TiCu5Sb (P4/mmm)

This crystal was modelled from TiPd5Sb (P4/mmm) by replacing Pd by Cu.

Method
Structure relaxed by r2SCAN in our DFT code. Relaxed separately: the hybrid HSE06 (our DFT code), PBEsol (our DFT code) and the machine-learned potential PET-OMat-S.

Computing times, on virtual CPUs of a shared AMD EPYC server
Method | k-points | One run
r2SCAN (our DFT code) | 9×9×5 | 24 s on 1 CPU
PBEsol (our DFT code) | 9×9×5 | 29 s on 1 CPU
LAK (VASP) | 9×9×5 | not given
HSE06 (our DFT code) | 7×7×4 | 65 s on 4 CPUs
PET-OMat-S | n/a | under 1 s on 1 CPU
PBEsol+DMFT (w2dynamics) | 12×12×6 | not given
One run is the wall time to compute the 7-atom cell from scratch, at fixed geometry with those k-points, plus any analysis of its bands, orbitals and charges, which differs between methods. DMFT's k-points and times are for primitive cells, which can have fewer atoms, and one run covers its bands and all the iterations of its loop.

HSE06 tends to make a metal's bands too wide and its moments too large, so a GGA is often nearer to measurement. The density of states is a broadened average over interpolated bands, and can be 20% or more from the value at the Fermi level itself.

Properties
Property | r2SCAN | HSE06 | PBEsol | PET-OMat-S
Formation energy (eV/atom) | 0.132 | 0.180 | 0.115 | 0.128
Volume per atom (Å³) | 14.92 | 15.29 | 14.67 | 15.35
Bulk modulus (GPa) | n/a | n/a | n/a | 103
Density of states at E_F (states/eV per atom) | 0.68 | 0.56 | 0.71 | n/a
Highest phonon at Γ (cm⁻¹) | n/a | 244 | 270 | 243

It has no band gap in r2SCAN. It has none in HSE06 either. Dynamical mean-field theory (PBEsol+DMFT in w2dynamics; U = 9.4 eV and J = 0.98 eV on Cu d; U = 3.7 eV and J = 0.57 eV on Ti d; a static U of 2 eV on Sb p) describes the paramagnet at 600 K. Such results depend on U and J, and some true Mott insulators stay metals. The paramagnet is a Fermi liquid. It has a mass enhancement of 1.2 and no large unscreened d moment.

Stability
At 0 K, PBEsol finds it unstable against strain, though HSE06 finds no imaginary vibration at the zone centre. In r2SCAN it is unstable against its elements.

Structure
data_TiCu5Sb
_symmetry_space_group_name_H-M 'P4/mmm'
_symmetry_Int_Tables_number 123
_cell_length_a 3.684
_cell_length_b 3.684
_cell_length_c 7.699
_cell_angle_alpha 90
_cell_angle_beta 90
_cell_angle_gamma 90
loop_
_atom_site_label
_atom_site_fract_x
_atom_site_fract_y
_atom_site_fract_z
Ti1 0 0 0
Cu1 0.5 0.5 0
Cu2 0 0.5 0.2414
Sb1 0.5 0.5 0.5